Relaxed structures: Sc3Zr

Films of Sc3Zr with (0001) faces were cut to different thicknesses. Each has the bulk's composition, and bare surfaces. The in-plane lattice was held at the bulk's, and all atoms relaxed.

Sc3Zr (P63/mmc), relaxed in r2SCAN:
{"group": "P6_3/mmc", "cell": {"a": 6.606, "c": 5.144}, "sites": [["Sc", "6h", 0.1691, 0.3382, 0.75], ["Zr", "2c", "1/3", "2/3", 0.25]]}

Sc3Zr (P63/mmc), relaxed in PBEsol:
{"group": "P6_3/mmc", "cell": {"a": 6.497, "c": 5.06}, "sites": [["Sc", "6h", 0.1694, 0.3387, 0.75], ["Zr", "2c", "1/3", "2/3", 0.25]]}

Sc3Zr (P63/mmc), relaxed in r2SCAN+D3(BJ)-ATM:
{"group": "P6_3/mmc", "cell": {"a": 6.574, "c": 5.116}, "sites": [["Sc", "6h", 0.169, 0.338, 0.75], ["Zr", "2c", "1/3", "2/3", 0.25]]}

The (0001) surface of Sc3Zr (P63/mmc), 5.1 Å film, relaxed in r2SCAN:
8
Lattice="6.6062 0 0 -3.3031 5.7211 0 0 0 15.5305" pbc="T T F"
Sc 0 1.908 6.594
Sc -1.651 4.767 6.594
Sc 1.651 4.767 6.594
Zr 3.303 1.907 6.685
Zr 0 3.814 8.845
Sc 1.652 0.954 8.937
Sc 4.954 0.954 8.937
Sc 3.303 3.813 8.937

The (0001) surface of Sc3Zr (P63/mmc), 5.1 Å film, relaxed in PBEsol:
8
Lattice="6.4972 0 0 -3.2486 5.6267 0 0 0 15.5305" pbc="T T F"
Sc 0 1.882 6.593
Sc -1.619 4.686 6.593
Sc 1.619 4.686 6.593
Zr 3.249 1.876 6.696
Zr 0 3.751 8.835
Sc 1.63 0.941 8.937
Sc 4.867 0.941 8.937
Sc 3.249 3.745 8.937

The (0001) surface of Sc3Zr (P63/mmc), 5.1 Å film, relaxed in r2SCAN+D3(BJ)-ATM:
8
Lattice="6.5741 0 0 -3.2871 5.6934 0 0 0 15.5305" pbc="T T F"
Sc 0 1.896 6.59
Sc -1.645 4.745 6.59
Sc 1.645 4.745 6.59
Zr 3.287 1.898 6.688
Zr 0 3.796 8.843
Sc 1.642 0.948 8.94
Sc 4.932 0.948 8.94
Sc 3.287 3.797 8.94

The (0001) surface of Sc3Zr (P63/mmc), 7.6 Å film, relaxed in r2SCAN:
12
Lattice="6.6062 0 0 -3.3031 5.7211 0 0 0 18.061" pbc="T T F"
Sc 0 1.927 6.528
Sc -1.635 4.758 6.528
Sc 1.635 4.758 6.528
Zr 3.303 1.907 6.6
Sc 1.646 0.95 9.031
Sc 4.96 0.95 9.031
Zr 0 3.814 9.031
Sc 3.303 3.821 9.031
Sc 0 1.927 11.533
Zr 3.303 1.907 11.461
Sc -1.635 4.758 11.533
Sc 1.635 4.758 11.533

The (0001) surface of Sc3Zr (P63/mmc), 7.6 Å film, relaxed in PBEsol:
12
Lattice="6.4972 0 0 -3.2486 5.6267 0 0 0 18.061" pbc="T T F"
Sc 0 1.893 6.559
Zr 3.249 1.876 6.649
Sc -1.609 4.68 6.559
Sc 1.609 4.68 6.559
Sc 1.616 0.933 9.031
Sc 4.882 0.933 9.031
Zr 0 3.751 9.031
Sc 3.249 3.761 9.031
Zr 3.249 1.876 11.412
Sc 0 1.893 11.502
Sc -1.609 4.68 11.502
Sc 1.609 4.68 11.502

The (0001) surface of Sc3Zr (P63/mmc), 7.6 Å film, relaxed in r2SCAN+D3(BJ)-ATM:
12
Lattice="6.5741 0 0 -3.2871 5.6934 0 0 0 18.061" pbc="T T F"
Sc 0 1.916 6.528
Sc -1.628 4.735 6.528
Sc 1.628 4.735 6.528
Zr 3.287 1.898 6.604
Sc 1.637 0.945 9.031
Sc 4.938 0.945 9.031
Zr 0 3.796 9.031
Sc 3.287 3.804 9.031
Sc 0 1.916 11.533
Zr 3.287 1.898 11.458
Sc -1.628 4.735 11.533
Sc 1.628 4.735 11.533

The (0001) surface of Sc3Zr (P63/mmc), 10.1 Å film, relaxed in r2SCAN:
16
Lattice="6.6062 0 0 -3.3031 5.7211 0 0 0 20.5916" pbc="T T F"
Zr 3.303 1.907 6.547
Sc 0 1.953 6.503
Sc -1.612 4.745 6.503
Sc 1.612 4.745 6.503
Sc 1.7 0.982 8.976
Sc 4.906 0.982 8.976
Zr 0 3.814 8.958
Sc 3.303 3.758 8.976
Zr 3.303 1.907 11.633
Sc 0 1.964 11.615
Sc -1.603 4.739 11.615
Sc 1.603 4.739 11.615
Zr 0 3.814 14.045
Sc 1.691 0.977 14.088
Sc 4.915 0.977 14.088
Sc 3.303 3.768 14.088

The (0001) surface of Sc3Zr (P63/mmc), 10.1 Å film, relaxed in PBEsol:
16
Lattice="6.4972 0 0 -3.2486 5.6267 0 0 0 20.5916" pbc="T T F"
Sc 0 1.909 6.548
Sc -1.595 4.672 6.548
Sc 1.595 4.672 6.548
Zr 3.249 1.876 6.617
Sc 1.667 0.963 8.994
Sc 4.83 0.963 8.994
Sc 3.249 3.701 8.994
Zr 0 3.751 8.962
Sc 0 1.925 11.598
Zr 3.249 1.876 11.629
Sc -1.581 4.664 11.598
Sc 1.581 4.664 11.598
Sc 1.654 0.955 14.043
Sc 4.844 0.955 14.043
Sc 3.249 3.717 14.043
Zr 0 3.751 13.974

The (0001) surface of Sc3Zr (P63/mmc), 10.1 Å film, relaxed in r2SCAN+D3(BJ)-ATM:
16
Lattice="6.5741 0 0 -3.2871 5.6934 0 0 0 20.5916" pbc="T T F"
Sc 0 1.94 6.508
Sc -1.607 4.723 6.508
Sc 1.607 4.723 6.508
Zr 3.287 1.898 6.559
Sc 1.688 0.975 8.984
Sc 4.886 0.975 8.984
Sc 3.287 3.744 8.984
Zr 0 3.796 8.964
Sc 0 1.949 11.607
Zr 3.287 1.898 11.628
Sc -1.599 4.719 11.607
Sc 1.599 4.719 11.607
Zr 0 3.796 14.032
Sc 1.68 0.97 14.083
Sc 4.894 0.97 14.083
Sc 3.287 3.753 14.083
